Computed properties of CuCrBr4 (P2/m)

The starting structure is that of CrBr2 (C2/m), with 1/2 of the Cr replaced by Cu in one ordered arrangement.

Structure relaxed by rVV10 in our DFT code. Also run on that structure: optB88-vdW (VASP). Relaxed separately: r2SCAN+rVV10 (our DFT code).

Computing times, on virtual CPUs of a shared Intel Xeon (Granite Rapids) server
Method | k-points | One run
rVV10 (our DFT code) | 6×9×5 | 51 s on 8 CPUs
optB88-vdW (VASP) | 6×9×5 | not given
r2SCAN+rVV10 (our DFT code) | 6×9×5 | 45 s on 8 CPUs
HSE06 (our DFT code) | 3×5×3 | 3.6 min on 2 CPUs
One run is the wall time to compute the 6-atom cell from scratch, at fixed geometry with those k-points, plus any analysis of its bands, orbitals and charges, which differs between methods.

The density of states is a broadened average over interpolated bands, and can be 20% or more from the value at the Fermi level itself. rVV10 often misses the gap of magnetic compounds like this one. The formation energy's elemental references include the Br2 molecule. Bulk CuCrBr4 was computed with parallel spins. At its relaxed geometry under rVV10, the lower of two antiparallel starts ends within 15 meV per magnetic atom, so the true order is left open. The geometry comes from the rVV10 functional, which tends to make lattice constants too large, by up to about 3%.

The crystal is monoclinic (P2/m). Its primitive cell in POSCAR format:
CuCrBr4
1.0
5.9856 0 0.2051
0 3.7258 0
-0.5374 0 6.6631
Cr Cu Br
1 1 4
Direct
0 0 0
0 0.5 0.5
0.2315 0 0.6876
0.7685 0 0.3124
0.251 0.5 0.1513
0.749 0.5 0.8487

Method | Formation energy (eV/atom) | Spin moment per atom (μB) | Volume per atom (Å³) | Density of states at E_F (states/eV per atom)
rVV10 | −0.812 | 0.50 | 24.83 | 0.47
r2SCAN+rVV10 | −0.976 | 0.50 | 24.21 | 0.53
optB88-vdW | n/a | 0.50 | n/a | 0.55

It has no band gap in rVV10, and the states at the Fermi level are mainly Br p, Cu d and Cr d. Local-orbital vdW-DF2 in the program SIESTA disagrees on the volume per atom, giving 27.69 Å³.